Relaxed structures from a DFT study of interstitial B in ZnInGaO4 (R3m)

They can include metastable forms and reference structures, such as a clean host or a free molecule. Learned potentials proposed many of the starting structures, and made any amorphous part.

A periodic cell (BGa9In9O36Zn9, charge +3), relaxed in r2SCAN:
64
Lattice="-4.966 -8.6013 0 4.966 -8.6013 0 -1.6553 -4.7785 8.5883" pbc="T T T"
O 1.612 -12.404 0.011
Zn 1.584 -8.55 0.04
Zn 3.229 -5.701 0.039
Zn -0.134 -11.393 0.109
Zn -3.296 -5.827 0.124
Zn -1.573 -2.84 0.129
O -0.036 -15.296 0.514
O -3.328 -9.549 0.533
O 3.292 -9.529 0.514
O -1.712 -12.391 0.551
O -0.06 -9.527 0.55
O -1.633 -6.687 0.587
O 1.579 -6.648 0.585
O 0.007 -3.848 0.588
Ga -0.031 -15.195 2.436
O 1.655 -14.216 2.359
O 0.065 -11.506 2.391
O 3.206 -11.53 2.359
Ga -3.267 -9.584 2.436
Ga 3.21 -9.581 2.437
O -1.701 -14.311 2.465
Ga -1.673 -12.412 2.529
O -3.338 -11.483 2.526
Ga -0.021 -9.548 2.53
O -1.657 -8.572 2.526
O 1.61 -8.575 2.464
Ga 1.627 -6.674 2.546
O -0.035 -17.185 2.568
Ga -1.676 -6.675 2.565
Ga -0.024 -3.815 2.565
O -0.028 -5.72 2.734
Ga 1.631 -12.411 2.83
O 0.021 -15.129 4.378
O 3.178 -9.659 4.377
O -3.25 -9.593 4.39
O -3.231 -15.339 4.544
O -1.623 -12.397 4.463
O -5.036 -12.286 4.545
O -0.009 -9.6 4.464
O -1.813 -6.701 4.546
O 1.646 -12.42 4.652
In -0.05 -17.176 4.784
In -3.303 -11.443 5.509
In -1.676 -8.622 5.511
In -0.028 -5.719 5.491
In -1.647 -14.302 5.552
In -0.034 -11.45 5.638
In 1.631 -8.627 5.552
In 1.596 -14.352 5.707
In 3.296 -11.408 5.709
O -0.028 -18.651 6.645
O -1.289 -16.459 6.609
O 1.234 -16.463 6.647
O -3.34 -13.347 6.569
O -1.719 -10.476 6.6
O -0.044 -7.638 6.569
O -1.657 -4.778 6.626
O -0.057 -13.387 6.661
O 1.63 -10.46 6.661
B -0.035 -17.182 7.165
Zn -3.336 -13.349 8.542
Zn -0.041 -7.642 8.542
Zn -1.69 -10.496 8.553
Zn -1.659 -4.782 8.568

A periodic cell (BGa9In9O36Zn9, charge +1), relaxed in r2SCAN:
64
Lattice="-4.966 -8.6013 0 4.966 -8.6013 0 -1.6553 -4.7785 8.5883" pbc="T T T"
Zn -3.316 -11.461 0.016
Zn -0.011 -5.73 0.017
Zn -1.625 -2.884 0.145
Zn -0.019 -11.486 0.151
Zn 1.66 -8.575 0.152
O -1.659 -12.453 0.53
O -3.335 -9.529 0.515
O -0.014 -9.549 0.547
O -1.692 -6.684 0.515
O 1.677 -6.67 0.529
O 0.004 -3.824 0.546
O 0.02 -15.305 0.556
O 1.666 -12.471 0.579
O 3.354 -9.543 0.578
O -0.001 -11.464 2.449
O 1.651 -8.6 2.449
Ga 0.005 -15.294 2.477
Ga -1.657 -12.401 2.501
Ga 1.655 -12.415 2.516
O -3.308 -11.465 2.466
O 3.316 -11.469 2.52
Ga -3.284 -9.56 2.467
Ga -0.009 -9.55 2.514
Ga 3.303 -9.559 2.517
O -1.652 -8.602 2.459
Ga -1.638 -6.71 2.467
Ga 1.636 -6.696 2.501
O 0 -5.735 2.467
Ga 0.01 -3.826 2.539
O 0.013 -17.224 2.648
O -1.675 -14.322 2.596
O 1.68 -14.335 2.648
O -0.015 -15.282 4.436
O 0.01 -9.562 4.444
O -4.953 -12.431 4.484
O -1.611 -12.338 4.474
O 1.597 -12.338 4.479
O -3.204 -9.572 4.466
O 3.207 -9.547 4.479
O -1.587 -6.773 4.464
O 1.604 -6.771 4.475
In 0.011 -17.313 5.208
In -1.761 -14.273 5.244
In 1.758 -14.288 5.206
In -1.594 -8.636 5.526
In -3.308 -11.464 5.587
In 3.31 -11.467 5.552
In -0.002 -11.401 5.55
In 1.595 -8.633 5.552
In -0.002 -5.737 5.586
O -4.976 -10.449 6.538
O -1.715 -4.8 6.537
O -3.268 -13.403 6.562
O -1.645 -10.505 6.635
O 1.661 -10.516 6.62
O -0.001 -7.656 6.635
O 1.217 -15.99 6.747
O 0.008 -13.895 6.749
O -1.202 -15.994 6.751
B 0.005 -15.291 6.89
Zn -3.306 -13.383 8.542
Zn -4.968 -10.505 8.496
Zn -1.664 -4.783 8.495
Zn -3.293 -19.124 8.568

A periodic cell (BGa9In9O36Zn9, charge -1), relaxed in r2SCAN:
64
Lattice="-4.966 -8.6013 0 4.966 -8.6013 0 -1.6553 -4.7785 8.5883" pbc="T T T"
Zn -4.835 -8.58 0.088
Zn 1.539 -8.536 0.117
Zn -1.635 -2.973 0.117
O 3.302 -9.524 0.181
O -1.665 -12.468 0.527
O -3.262 -9.664 0.537
O -0.046 -9.59 0.53
O -1.697 -6.692 0.521
O 0.068 -15.22 0.558
O 1.621 -12.505 0.629
O 1.641 -6.626 0.608
O 0.057 -3.934 0.557
O -0.019 -17.274 2.296
O 3.37 -11.406 2.308
Ga -0.033 -15.353 2.426
O -0.063 -11.463 2.436
O -1.67 -8.656 2.413
O 1.673 -8.64 2.395
Ga -1.624 -6.776 2.407
Ga -1.656 -12.469 2.492
O -3.304 -11.538 2.524
Ga -3.3 -9.635 2.5
Ga -0.025 -9.58 2.511
Ga 0.011 -3.873 2.5
O -1.628 -14.391 2.56
Ga 1.647 -12.309 2.551
Ga 3.314 -9.555 2.561
Ga 1.653 -6.708 2.555
O -0.042 -5.806 2.622
O 1.668 -14.261 2.867
O 0.344 -15.509 4.29
B 1.665 -14.785 4.329
O -1.981 -6.882 4.316
O -1.618 -12.472 4.438
O -5.022 -12.435 4.421
O 1.69 -11.941 4.356
O -3.326 -9.6 4.422
O -0.019 -9.479 4.441
O -1.606 -18.071 4.464
O -3.289 -15.312 4.479
In -3.309 -11.507 5.469
In 0.004 -11.429 5.494
In 3.32 -11.42 5.545
In -0.03 -5.725 5.494
In 0.046 -17.225 5.593
In -1.647 -14.316 5.57
In -1.694 -8.643 5.563
In 1.66 -8.591 5.569
In 1.647 -14.207 6.457
O -0.064 -7.605 6.545
O -1.588 -16.206 6.592
O -3.335 -13.379 6.559
O -4.934 -10.532 6.561
O -1.675 -10.545 6.556
O 1.651 -10.476 6.628
O -0.229 -13.2 6.734
O -1.423 -4.628 6.724
O -3.299 -7.846 6.756
Zn -3.333 -13.433 8.503
Zn -1.657 -10.564 8.487
Zn -4.946 -10.484 8.471
Zn -0.003 -7.712 8.514
Zn -1.663 -16.276 8.579
Zn 1.647 -10.532 8.558

A periodic cell (BGa9In9O36Zn9, atomic moments summing to 0.7 μB), relaxed in r2SCAN:
64
Lattice="-4.966 -8.6013 0 4.966 -8.6013 0 -1.6553 -4.7785 8.5883" pbc="T T T"
Zn 1.648 -8.565 0.145
Zn -0.03 -11.48 0.151
Zn -1.611 -2.893 0.166
O 0.032 -15.312 0.54
O -1.677 -12.43 0.534
O -3.338 -9.521 0.516
O -1.699 -6.683 0.518
O 1.65 -6.664 0.533
O 0.021 -3.831 0.55
O 1.671 -12.477 0.584
O -0.025 -9.542 0.567
O 3.36 -9.545 0.581
O -0.011 -11.461 2.442
O 1.642 -8.591 2.443
Ga -0.002 -15.29 2.466
O -1.662 -14.329 2.502
Ga -1.671 -12.41 2.504
Ga 1.654 -12.41 2.508
O 3.323 -11.474 2.468
O -3.317 -11.45 2.464
Ga 3.296 -9.561 2.504
Ga -3.299 -9.549 2.457
Ga -0.014 -9.548 2.546
O -1.66 -8.597 2.474
Ga -1.654 -6.701 2.459
Ga 1.638 -6.678 2.505
O -0.017 -5.733 2.466
Ga 0.013 -3.826 2.53
O 0.002 -17.212 2.625
O 1.664 -14.333 2.626
O -3.355 -15.303 4.448
O -0.026 -15.277 4.431
O -1.668 -12.373 4.445
O 1.63 -12.312 4.434
O -3.236 -9.56 4.435
O 3.199 -9.588 4.433
O -1.614 -6.749 4.438
O -4.971 -12.418 4.463
O 0.003 -9.56 4.474
In -0.031 -17.32 5.192
In 1.738 -14.25 5.196
In -1.73 -14.286 5.383
In -1.644 -8.605 5.513
In -3.321 -11.465 5.563
In 3.298 -11.461 5.568
In -0.034 -11.425 5.632
In 1.602 -8.592 5.619
In -0.006 -5.722 5.562
O -4.978 -10.463 6.529
O -1.704 -4.793 6.529
O -3.301 -13.382 6.587
O 1.686 -10.517 6.646
O -1.756 -10.416 6.63
O -0.117 -7.606 6.627
O 1.383 -16.097 6.696
O -1.027 -16.082 6.837
O 0.164 -14.023 6.839
B 0.18 -15.405 6.949
Zn -3.308 -13.381 8.55
Zn -4.969 -10.499 8.48
Zn -1.671 -4.785 8.48
Zn -3.301 -19.118 8.586
Zn -1.68 -10.508 8.583
Zn -0.01 -7.625 8.58

A periodic cell (BGa9In9O36Zn9, charge +3), relaxed in r2SCAN:
64
Lattice="-4.966 -8.6013 0 4.966 -8.6013 0 -1.6553 -4.7785 8.5883" pbc="T T T"
Zn 0.013 -11.635 0.12
Zn -1.78 -8.522 0.114
Zn 1.813 -8.519 0.126
O 0.015 -15.295 0.347
O 0.033 -9.569 0.335
O -1.714 -12.493 0.545
O 1.692 -6.592 0.548
O 0.024 -3.827 0.499
O 1.709 -12.487 0.585
O -3.383 -9.584 0.572
O 3.398 -9.567 0.587
O -1.661 -6.6 0.571
Ga 0.097 -15.338 2.183
Ga -1.665 -12.368 2.431
O -0.015 -11.446 2.439
O -1.627 -8.605 2.361
O 1.638 -8.585 2.437
Ga 1.611 -6.694 2.433
Ga 1.683 -12.441 2.515
O 3.337 -11.477 2.505
Ga 3.348 -9.563 2.516
Ga -3.306 -9.549 2.522
Ga 0.001 -9.547 2.499
Ga -1.65 -6.677 2.52
Ga 0.019 -3.821 2.474
O 0.027 -17.115 2.641
O -1.527 -14.395 2.592
O 1.6 -14.389 2.641
O -3.284 -11.463 2.567
O 0.019 -5.742 2.569
B -1.6 -14.358 4.098
O -1.673 -18.129 4.428
O -2.916 -15.068 4.379
O -1.646 -12.863 4.385
O -4.936 -12.43 4.439
O 1.628 -12.41 4.429
O -3.271 -9.542 4.447
O 0.001 -9.548 4.428
O -1.64 -6.717 4.446
O -0.453 -15.02 4.681
In -0.025 -17.179 5.456
In 1.631 -14.311 5.457
In -3.306 -11.497 5.466
In 0.015 -11.479 5.495
In 3.325 -11.467 5.49
In -1.651 -8.593 5.534
In 1.68 -8.592 5.493
In 0.034 -5.707 5.466
O -1.652 -10.586 6.508
O -4.946 -10.496 6.497
O 1.661 -10.504 6.503
O -3.382 -7.594 6.524
O 0.074 -7.595 6.507
O -1.651 -4.789 6.497
In -1.584 -14.364 6.642
O -1.68 -16.429 6.729
O -3.377 -13.332 6.688
O 0.157 -13.251 6.732
Zn -4.907 -10.486 8.411
Zn 1.648 -10.502 8.403
Zn -1.645 -4.837 8.411
Zn -1.66 -10.504 8.496
Zn -3.305 -7.645 8.535
Zn -0.002 -7.632 8.494

A periodic cell (BGa9In9O36Zn9, charge +3), relaxed in r2SCAN:
64
Lattice="-4.966 -8.6013 0 4.966 -8.6013 0 -1.6553 -4.7785 8.5883" pbc="T T T"
Zn -1.645 -14.297 0.03
Zn -0.035 -11.461 0.027
O 3.166 -9.625 0.05
Zn 1.453 -8.435 0.202
Zn -1.6 -3.102 0.225
O 0.014 -15.309 0.542
O -0.063 -9.547 0.549
O -1.642 -6.682 0.537
O 1.624 -12.479 0.553
O -1.678 -12.403 0.579
O -3.338 -9.564 0.556
O 1.653 -6.603 0.578
O 0.098 -3.842 0.608
O -0.106 -17.279 2.38
O 3.326 -11.394 2.384
O 1.726 -8.628 2.382
Ga -0.037 -15.334 2.475
O -1.645 -14.321 2.516
Ga -1.637 -12.415 2.54
Ga 1.637 -12.38 2.482
O -0.004 -11.45 2.48
Ga -0.011 -9.555 2.512
Ga -3.334 -9.546 2.525
O -1.671 -8.62 2.516
Ga -1.601 -6.718 2.455
O 0.016 -5.723 2.54
O 1.672 -14.333 2.63
Ga 1.669 -6.663 2.562
Ga 0.049 -3.817 2.577
O -3.27 -11.443 2.674
Ga 3.285 -9.569 2.792
O -0.022 -15.366 4.424
O 1.675 -12.284 4.424
O 0.082 -9.526 4.437
O -1.559 -6.767 4.427
O -3.302 -15.343 4.481
O -1.529 -12.465 4.547
O -5.002 -12.399 4.497
O -3.336 -9.429 4.529
O -1.673 -18.174 4.62
In 1.735 -14.287 4.959
In -1.663 -14.379 5.518
In -3.289 -11.455 5.501
In 0.036 -11.397 5.512
In -1.584 -8.621 5.461
In -0.019 -17.187 5.63
In 0.021 -5.726 5.556
In 3.329 -11.483 5.687
In 1.649 -8.588 5.664
O -1.728 -4.846 6.529
O -1.649 -16.222 6.649
O -3.277 -13.369 6.576
O -4.914 -10.493 6.621
O -1.637 -10.48 6.572
O -0.047 -7.644 6.606
O 0.24 -13.736 6.716
O 1.623 -10.543 6.654
O 1.471 -15.873 6.755
B 1.09 -14.66 7.349
Zn -6.587 -13.376 8.523
Zn -3.365 -13.38 8.54
Zn -1.648 -10.493 8.546
Zn -4.941 -16.227 8.557
Zn -4.962 -10.554 8.557

A periodic cell (BGa9In9O36Zn9, charge +3), relaxed in r2SCAN:
64
Lattice="-4.966 -8.6013 0 4.966 -8.6013 0 -1.6553 -4.7785 8.5883" pbc="T T T"
Zn -3.138 -11.354 0.104
Zn 3.194 -11.36 0.105
Zn 0.026 -5.878 0.104
O 0.024 -9.53 0.343
O 0.046 -3.806 0.334
O 0.033 -15.269 0.489
O -3.267 -9.431 0.531
O -1.704 -6.728 0.529
O -1.562 -12.404 0.576
O 1.593 -12.427 0.562
O 3.318 -9.44 0.561
O 1.722 -6.719 0.575
Ga 0.1 -9.571 2.184
O -3.318 -11.419 2.43
O 3.343 -11.445 2.35
Ga -3.348 -9.531 2.418
Ga -1.659 -6.606 2.417
O -0.008 -5.688 2.427
Ga 0.025 -15.263 2.463
O -1.621 -14.312 2.494
Ga -1.612 -12.397 2.508
Ga 1.665 -12.389 2.512
Ga 3.322 -9.52 2.511
Ga 1.691 -6.676 2.508
Ga 0.01 -3.785 2.468
O 0.026 -17.184 2.563
O 1.689 -14.304 2.561
O 0.034 -11.353 2.627
O -1.531 -8.627 2.577
O 1.61 -8.624 2.626
B -1.597 -8.592 4.086
O -1.637 -18.155 4.437
O 0.033 -15.268 4.429
O -3.328 -15.249 4.42
O -4.96 -12.387 4.407
O -1.664 -12.367 4.42
O 1.698 -12.38 4.437
O -2.908 -9.301 4.373
O -1.638 -7.101 4.376
O -0.439 -9.261 4.65
In -0.02 -11.415 5.447
In 1.636 -8.546 5.447
In 0.039 -17.145 5.454
In -1.635 -14.306 5.486
In 1.661 -14.335 5.456
In -3.281 -11.431 5.474
In 3.321 -11.432 5.516
In 0.019 -5.716 5.474
O -1.645 -16.23 6.492
O -3.303 -13.341 6.487
O 0.026 -13.333 6.492
O -4.886 -10.435 6.491
O 1.59 -10.432 6.512
O -1.646 -4.823 6.492
In -1.584 -8.599 6.628
O -1.675 -10.661 6.714
O -3.375 -7.567 6.681
O 0.157 -7.491 6.714
Zn -1.637 -16.276 8.408
Zn -3.307 -13.34 8.386
Zn 0.07 -13.32 8.408
Zn -3.292 -19.082 8.523
Zn 0.006 -19.074 8.477
Zn 3.315 -13.342 8.478

A periodic cell (BGa9In9O36Zn9, charge +3), relaxed in r2SCAN:
64
Lattice="-4.966 -8.6013 0 4.966 -8.6013 0 -1.6553 -4.7785 8.5883" pbc="T T T"
O -0.044 -9.549 0.031
Zn 0.019 -11.572 0.146
Zn 1.738 -8.592 0.143
Zn -1.791 -8.535 0.138
Zn -0.061 -5.697 0.068
Zn 1.58 -2.849 0.066
O -0.013 -15.296 0.549
O -1.685 -12.446 0.53
O 1.646 -6.68 0.532
O 1.681 -12.437 0.604
O 3.318 -9.597 0.604
O -3.368 -9.536 0.569
O -1.712 -6.67 0.571
O -0.074 -3.793 0.606
O 0.004 -11.359 2.372
O -1.591 -8.65 2.41
O 1.552 -8.676 2.377
O -0.027 -17.233 2.535
Ga 0.052 -15.334 2.452
O 1.658 -14.315 2.542
Ga -1.68 -12.337 2.455
O -3.351 -11.456 2.474
Ga 1.557 -6.73 2.458
O -0.039 -5.721 2.473
O -1.685 -14.331 2.586
Ga 1.636 -12.419 2.583
Ga -3.327 -9.556 2.554
Ga 3.286 -9.558 2.585
Ga -1.672 -6.693 2.553
Ga -0.023 -3.819 2.566
O 3.285 -11.465 2.754
Ga -0.025 -9.555 2.856
O 0.06 -15.34 4.406
O -1.631 -12.283 4.398
O 1.533 -6.802 4.402
O -3.273 -9.538 4.484
O -1.659 -6.754 4.483
O -1.724 -18.024 4.564
O -4.88 -12.486 4.56
O 1.492 -12.45 4.564
O -0.013 -9.565 4.672
In -1.694 -14.325 4.803
In 0.014 -17.186 5.523
In 1.642 -14.376 5.511
In 3.28 -11.465 5.488
In -3.298 -11.442 5.562
In -0.028 -5.776 5.565
In -0.058 -11.494 5.727
In -1.687 -8.597 5.665
In 1.634 -8.562 5.726
O -2.948 -13.607 6.629
O -4.995 -10.492 6.579
O 1.659 -10.531 6.646
O -3.375 -7.618 6.622
O -1.7 -4.784 6.582
O -1.689 -15.796 6.66
O -0.424 -13.604 6.66
O -1.714 -10.538 6.689
O -0.02 -7.603 6.688
B -1.701 -14.325 7.179
Zn -0.021 -19.099 8.552
Zn 1.627 -16.246 8.575
Zn 3.27 -13.392 8.556
Zn 1.657 -10.532 8.586

A periodic cell (BGa25In25O100Zn25, charge +3), relaxed in r2SCAN:
176
Lattice="-8.2766 -4.7785 8.5883 0 9.557 8.5883 -8.2766 4.7785 -8.5883" pbc="T T T"
O -8.391 4.71 -6.206
Ga -6.657 3.81 -6.065
Ga -8.302 6.66 -6.066
Ga -9.955 3.808 -5.776
O -6.676 3.84 -4.11
O -8.291 6.635 -4.111
O -9.948 3.811 -3.946
In -3.308 2.014 -3.106
In -4.982 4.795 -3.051
In -6.615 7.621 -3.05
In -8.187 10.46 -3.114
In -13.238 1.912 -3.038
In -6.619 1.909 -3.047
In -9.931 7.645 -3.037
In -9.935 1.886 -2.892
In -11.608 4.785 -2.892
In -8.269 4.78 -2.914
O -4.95 2.852 -1.991
O -6.604 5.744 -1.951
O -8.281 8.624 -1.989
O -11.615 2.848 -1.922
O -8.244 2.845 -1.927
O -9.931 5.767 -1.926
Zn -11.602 2.857 0.048
Zn -8.27 2.86 0.045
Zn -5 2.916 -0.016
Zn -9.933 5.74 0.047
Zn -6.615 5.736 0.021
Zn -8.249 8.549 -0.013
Zn -3.52 0.169 0.226
Zn -9.892 11.2 0.226
O -13.268 1.893 0.556
O -9.933 1.901 0.555
O -6.594 1.898 0.565
O -3.312 2.011 0.587
O -11.596 4.78 0.555
O -8.268 4.781 0.558
O -4.954 4.793 0.564
O -6.6 7.647 0.564
O -9.93 7.674 0.563
O -8.188 10.466 0.593
O -3.246 -0.023 2.4
O -9.92 11.536 2.395
Ga -8.283 -0.954 2.529
Ga -11.614 -0.935 2.496
O -13.29 -0.014 2.49
O -9.942 -0.008 2.496
O -6.622 -0.007 2.531
Ga -13.257 1.9 2.519
Ga -9.935 1.907 2.522
Ga -6.62 1.907 2.534
O -14.93 2.829 2.487
O -11.6 2.858 2.492
O -8.273 2.861 2.494
O -4.963 2.868 2.539
Ga -14.891 4.741 2.494
Ga -11.591 4.775 2.523
Ga -8.277 4.776 2.526
Ga -4.971 4.777 2.528
Ga -1.651 4.796 2.522
O -13.253 5.725 2.494
O -9.933 5.737 2.491
O -6.619 5.733 2.506
O -3.307 5.726 2.52
Ga -13.243 7.635 2.529
Ga -9.933 7.646 2.533
Ga -6.624 7.639 2.527
Ga -3.331 7.631 2.473
O -11.591 8.598 2.541
O -8.274 8.599 2.533
O -4.968 8.604 2.524
Ga -4.948 10.503 2.521
Ga -4.987 -0.973 2.562
Ga -3.302 1.954 2.58
O -1.647 2.897 2.563
Ga -11.61 10.499 2.56
Ga -8.236 10.496 2.58
O -6.588 11.455 2.588
O -11.611 -0.901 4.446
O -14.86 4.726 4.445
O -3.334 7.627 4.442
O -8.284 -0.96 4.479
O -4.918 -0.937 4.486
O -13.252 1.906 4.462
O -9.935 1.914 4.462
O -6.621 1.907 4.478
O -3.302 1.872 4.501
O -11.585 4.773 4.462
O -8.284 4.774 4.467
O -4.981 4.775 4.477
O -1.653 4.867 4.538
O -13.25 7.637 4.479
O -9.933 7.644 4.479
O -6.634 7.631 4.477
O -11.547 10.542 4.484
O -8.31 10.534 4.502
O -4.878 10.468 4.542
In -9.935 0.022 5.531
In -6.623 0.003 5.54
In -11.592 2.863 5.525
In -8.281 2.864 5.531
In -4.978 2.863 5.549
In -13.225 5.719 5.53
In -9.936 5.73 5.534
In -6.65 5.717 5.547
In -3.364 5.729 5.527
In -11.586 8.595 5.536
In -4.996 8.554 5.524
In -8.265 -2.848 5.561
In -14.876 8.6 5.555
In -8.285 8.588 5.555
O -9.96 -1.925 6.599
O -6.62 -1.913 6.607
O -11.595 0.955 6.6
O -8.283 0.951 6.594
O -4.996 0.973 6.636
O -13.247 3.816 6.599
O -9.938 3.818 6.579
O -6.628 3.818 6.607
O -3.302 3.849 6.601
O -14.926 6.67 6.593
O -11.596 6.684 6.596
O -8.283 6.683 6.61
O -4.971 6.686 6.612
O -9.933 9.518 6.636
O -6.593 9.55 6.599
O -13.244 9.555 6.605
O -3.093 9.184 6.743
O -1.874 7.054 6.756
B -2.25 8.256 7.363
Zn -8.277 0.944 8.546
Zn -9.931 3.823 8.512
Zn -11.599 6.694 8.549
Zn -9.922 -1.869 8.564
Zn -6.63 -1.924 8.579
Zn -4.981 0.948 8.605
Zn -11.583 0.957 8.558
Zn -13.239 3.825 8.555
Zn -6.62 3.823 8.564
Zn -3.335 3.775 8.57
Zn -14.859 6.677 8.551
Zn -8.273 6.69 8.569
Zn -4.999 6.668 8.585
O -1.803 8.52 8.639
Zn -9.945 9.544 8.604
Zn -13.257 9.552 8.576
Zn -6.671 9.559 8.572
O -8.315 -2.896 9.125
O -9.931 0.013 9.144
O -6.639 -0.018 9.131
O -11.564 2.882 9.143
O -8.3 2.866 9.118
O -13.238 5.727 9.144
O -9.945 5.714 9.116
O -6.632 5.723 9.146
O -14.941 8.576 9.128
O -11.612 8.595 9.132
O -8.285 8.592 9.147
O -4.98 2.863 9.15
O -3.353 5.692 9.164
O -5.017 8.581 9.16
Ga -8.232 2.832 11.03
Ga -9.939 5.79 11.029
O -8.267 0.93 11.095
O -6.619 3.819 11.086
Ga -6.628 5.728 11.113
O -11.605 6.707 11.087
O -8.276 6.691 11.076
O -4.971 6.685 11.109
O -9.904 3.838 11.225
O -8.188 2.769 13.016
O -9.968 5.866 13.012
O -6.63 5.731 13.062
In -9.841 3.88 13.565
O -8.355 4.731 15.085
Zn -8.23 4.804 17.08

A periodic cell (BGa9In9O36Zn9, charge +3), relaxed in HSE06:
64
Lattice="-4.966 -8.6013 0 4.966 -8.6013 0 -1.6553 -4.7785 8.5883" pbc="T T T"
Zn -1.657 -14.31 0.024
Zn -0.027 -11.464 0.021
O 3.17 -9.625 0.029
Zn 1.473 -8.455 0.215
Zn -1.602 -3.081 0.235
O 0.009 -15.317 0.547
O -1.641 -6.684 0.544
O 1.632 -12.477 0.565
O -1.667 -12.413 0.575
O -3.332 -9.565 0.556
O -0.053 -9.551 0.56
O 1.643 -6.618 0.584
O 0.084 -3.841 0.616
O -0.099 -17.28 2.397
O 3.322 -11.385 2.394
O 1.73 -8.631 2.391
Ga -0.041 -15.334 2.472
O -1.651 -14.323 2.525
Ga -1.639 -12.421 2.535
Ga 1.635 -12.379 2.482
O -0.01 -11.454 2.497
Ga -3.329 -9.55 2.522
Ga -0.012 -9.559 2.513
O -1.67 -8.618 2.522
Ga -1.603 -6.716 2.457
O 0.012 -5.722 2.548
O 1.67 -14.334 2.636
Ga 1.663 -6.662 2.563
Ga 0.049 -3.815 2.583
O -3.267 -11.445 2.658
Ga 3.291 -9.564 2.809
O -0.026 -15.36 4.42
O 1.672 -12.29 4.424
O 0.083 -9.519 4.436
O -1.569 -6.76 4.432
O -3.309 -15.34 4.483
O -4.991 -12.39 4.499
O -3.332 -9.437 4.535
O -1.674 -18.169 4.632
O -1.538 -12.462 4.555
In 1.728 -14.288 4.959
In -1.576 -8.621 5.443
In -1.67 -14.379 5.506
In -3.29 -11.455 5.515
In 0.032 -11.386 5.488
In 0.016 -5.722 5.548
In -0.018 -17.186 5.62
In 3.328 -11.48 5.675
In 1.65 -8.583 5.661
O -1.716 -4.834 6.515
O -1.649 -16.219 6.638
O -3.28 -13.372 6.572
O -4.918 -10.491 6.621
O -1.632 -10.474 6.564
O 1.617 -10.541 6.64
O -0.046 -7.643 6.6
O 0.241 -13.747 6.71
O 1.46 -15.87 6.753
B 1.087 -14.661 7.339
Zn -6.573 -13.378 8.506
Zn -3.351 -13.385 8.544
Zn -1.649 -10.489 8.547
Zn -4.942 -16.237 8.563
Zn -4.963 -10.552 8.567

A periodic cell (BGa9In9O36Zn9, charge +2, net moment 1 μB), relaxed in HSE06:
64
Lattice="-4.966 -8.6013 0 4.966 -8.6013 0 -1.6553 -4.7785 8.5883" pbc="T T T"
O 1.613 -12.403 0.005
Zn 1.594 -8.559 0.033
Zn 3.241 -5.706 0.034
Zn -0.131 -11.396 0.101
Zn -3.3 -5.82 0.111
Zn -1.578 -2.838 0.114
O -0.03 -15.297 0.527
O -3.33 -9.549 0.536
O 3.299 -9.532 0.526
O -1.71 -12.395 0.557
O -0.056 -9.529 0.556
O -1.639 -6.686 0.59
O 1.589 -6.654 0.585
O 0.003 -3.843 0.59
Ga -0.032 -15.197 2.442
O 1.65 -14.212 2.362
O 0.06 -11.504 2.388
O 3.2 -11.528 2.362
Ga -3.273 -9.581 2.438
Ga 3.211 -9.579 2.442
O -1.702 -14.311 2.472
Ga -1.678 -12.413 2.534
O -3.339 -11.481 2.528
Ga -0.023 -9.545 2.534
O -1.66 -8.572 2.527
O 1.61 -8.575 2.471
Ga 1.624 -6.674 2.546
O -0.036 -17.184 2.577
Ga -1.677 -6.672 2.564
Ga -0.027 -3.816 2.565
O -0.029 -5.719 2.717
Ga 1.626 -12.409 2.83
O 0.017 -15.129 4.382
O 3.177 -9.655 4.382
O -3.25 -9.593 4.396
O -1.626 -12.397 4.468
O -5.033 -12.287 4.55
O -0.01 -9.598 4.467
O -3.236 -15.336 4.551
O -1.809 -6.703 4.55
O 1.642 -12.418 4.652
In -0.047 -17.177 4.785
In -3.295 -11.444 5.508
In -1.669 -8.629 5.507
In -0.029 -5.719 5.504
In -1.648 -14.297 5.55
In -0.035 -11.45 5.634
In 1.624 -8.63 5.55
In 1.595 -14.35 5.697
In 3.292 -11.411 5.697
O -0.029 -18.634 6.646
O -1.276 -16.467 6.609
O 1.222 -16.465 6.648
O -3.34 -13.347 6.564
O -1.713 -10.48 6.598
O -0.043 -7.638 6.565
O -1.659 -4.777 6.617
O -0.053 -13.385 6.651
O 1.632 -10.466 6.651
B -0.036 -17.182 7.163
Zn -3.332 -13.35 8.541
Zn -0.038 -7.646 8.541
Zn 3.305 -13.379 8.562
Zn -1.685 -10.498 8.558

A periodic cell (BGa9In9O36Zn9, charge +1), relaxed in HSE06:
64
Lattice="-4.966 -8.6013 0 4.966 -8.6013 0 -1.6553 -4.7785 8.5883" pbc="T T T"
Zn -0.006 -5.726 0.002
Zn 1.646 -2.865 0.002
Zn -0.015 -11.485 0.155
Zn 1.661 -8.579 0.155
Zn -1.628 -2.883 0.156
O -1.66 -12.446 0.531
O -3.329 -9.539 0.515
O -1.68 -6.683 0.515
O 1.672 -6.675 0.53
O 0.016 -15.301 0.558
O 1.665 -12.466 0.592
O -0.016 -9.548 0.555
O 3.351 -9.544 0.591
O 0.004 -3.825 0.558
Ga 0.008 -15.295 2.473
Ga -1.663 -12.41 2.494
Ga 1.653 -12.419 2.517
O -3.305 -11.463 2.488
O -0.007 -11.463 2.459
O 3.312 -11.468 2.527
Ga -3.291 -9.56 2.46
Ga 3.305 -9.556 2.517
Ga -0.017 -9.546 2.499
O -1.66 -8.597 2.474
O 1.648 -8.596 2.459
Ga -1.642 -6.704 2.46
Ga 1.64 -6.689 2.494
O -0.001 -5.739 2.487
Ga 0.011 -3.828 2.546
O 0.013 -17.223 2.644
O -1.672 -14.325 2.593
O 1.68 -14.336 2.644
O -0.01 -15.284 4.435
O 0.005 -9.559 4.43
O -1.75 -18.144 4.482
O -3.351 -15.367 4.474
O -4.956 -12.428 4.485
O -1.608 -12.35 4.474
O 1.597 -12.347 4.482
O -3.214 -9.565 4.468
O -1.597 -6.767 4.468
In 0.012 -17.311 5.227
In 1.757 -14.291 5.226
In -1.755 -14.277 5.261
In -0.004 -11.392 5.527
In -1.592 -8.636 5.506
In 1.588 -8.634 5.526
In -3.31 -11.466 5.584
In 3.316 -11.47 5.564
In 0 -5.733 5.584
O -4.972 -10.459 6.539
O -1.703 -4.798 6.539
O -3.273 -13.4 6.553
O -1.64 -10.501 6.611
O 1.654 -10.51 6.601
O -0.001 -7.662 6.611
O -1.191 -15.992 6.755
O 1.216 -15.991 6.755
O 0.012 -13.907 6.754
B 0.01 -15.295 6.877
Zn -3.306 -13.382 8.537
Zn -4.965 -10.5 8.505
Zn -1.666 -4.786 8.505
Zn 1.667 -10.519 8.559
